Relaxed structures: TaSi2

Films of TaSi2 with (0001) faces were cut to different thicknesses. Each has the bulk's composition, and bare surfaces. The in-plane lattice was held at the bulk's, and all atoms relaxed.

The (0001) surface of TaSi2 (P6422), 13.1 Å film, relaxed in PBEsol (VASP):
18
Lattice="4.7647 0 0 -2.3824 4.1264 0 0 0 23.9256" pbc="T T F"
Si 3.53 0.719 6.401
Si -1.146 3.406 6.401
Ta 1.192 2.063 6.573
Ta 2.382 0 8.686
Si 0.001 1.302 8.66
Si 2.382 2.825 8.66
Si 1.14 0.669 10.864
Ta -1.191 2.063 10.863
Si 1.242 3.458 10.864
Si 3.625 0.669 13.062
Ta 1.191 2.063 13.062
Si -1.242 3.458 13.062
Ta 2.382 0 15.24
Si -0.001 1.302 15.266
Si 2.383 2.825 15.266
Ta 3.573 2.063 17.353
Si 1.235 0.719 17.525
Si 1.146 3.406 17.525
